Relaxed structures: WSe2

In WSe2, one Se atom in 16 was replaced by S, As or Bi. All runs used one cell of 24 atoms, in which the atoms and the lattice relaxed.

As substituting for Se in WSe2 (P63/mmc), 1 in 16, relaxed in PBE+D3(BJ) (GPAW):
{"group": "P3m1", "cell": {"a": 6.572, "c": 12.593}, "sites": [["As", "1a", 0, 0, 0.8862], ["Se", "1a", 0, 0, 0.6189], ["Se", "1c", "2/3", "1/3", 0.1146], ["Se", "1c", "2/3", "1/3", 0.3809], ["Se", "3d", 0.0008, 0.5004, 0.8848], ["Se", "3d", 0.1656, 0.3313, 0.1141], ["Se", "3d", 0.1669, 0.3339, 0.3813], ["Se", "3d", 0.5008, 0.0017, 0.6192], ["W", "1a", 0, 0, 0.248], ["W", "1c", "2/3", "1/3", 0.7529], ["W", "3d", 0.0005, 0.5003, 0.2472], ["W", "3d", 0.166, 0.332, 0.7528]]}

Bi substituting for Se in WSe2 (P63/mmc), 1 in 16, relaxed in PBE+D3(BJ) (GPAW):
{"group": "P3m1", "cell": {"a": 6.562, "c": 13.0}, "sites": [["Bi", "1a", 0, 0, 0.909], ["Se", "1a", 0, 0, 0.6135], ["Se", "1c", "2/3", "1/3", 0.1233], ["Se", "1c", "2/3", "1/3", 0.384], ["Se", "3d", 0.0002, 0.5001, 0.614], ["Se", "3d", 0.1664, 0.3327, 0.3832], ["Se", "3d", 0.1679, 0.3359, 0.1244], ["Se", "3d", 0.5004, 0.0008, 0.8729], ["W", "1a", 0, 0, 0.253], ["W", "1c", "2/3", "1/3", 0.7439], ["W", "3d", 0.1649, 0.3299, 0.7425], ["W", "3d", 0.5006, 0.0012, 0.2541]]}
